Relaxed structures: ScGaAlN3

In ScGaAlN3, every Ga atom was replaced by B or Y. Each began in the structure of ScGaAlN3, and the atoms and the lattice relaxed within its symmetry.

ScBAlN3 (P3m1), unstable to distortion according to a learned potential, relaxed in PBEsol:
{"group": "P3m1", "cell": {"a": 3.039, "c": 7.588}, "sites": [["Al", "1a", 0, 0, 0.9771], ["B", "1c", "2/3", "1/3", 0.6911], ["N", "1a", 0, 0, 0.2227], ["N", "1b", "1/3", "2/3", 0.623], ["N", "1c", "2/3", "1/3", 0.8909], ["Sc", "1b", "1/3", "2/3", 0.3453]]}

ScYAlN3 (P3m1), relaxed in PBEsol:
{"group": "P3m1", "cell": {"a": 3.398, "c": 8.475}, "sites": [["Al", "1a", 0, 0, 0.0133], ["N", "1a", 0, 0, 0.2361], ["N", "1b", "1/3", "2/3", 0.5644], ["N", "1c", "2/3", "1/3", 0.9449], ["Sc", "1b", "1/3", "2/3", 0.3183], ["Y", "1c", "2/3", "1/3", 0.6729]]}
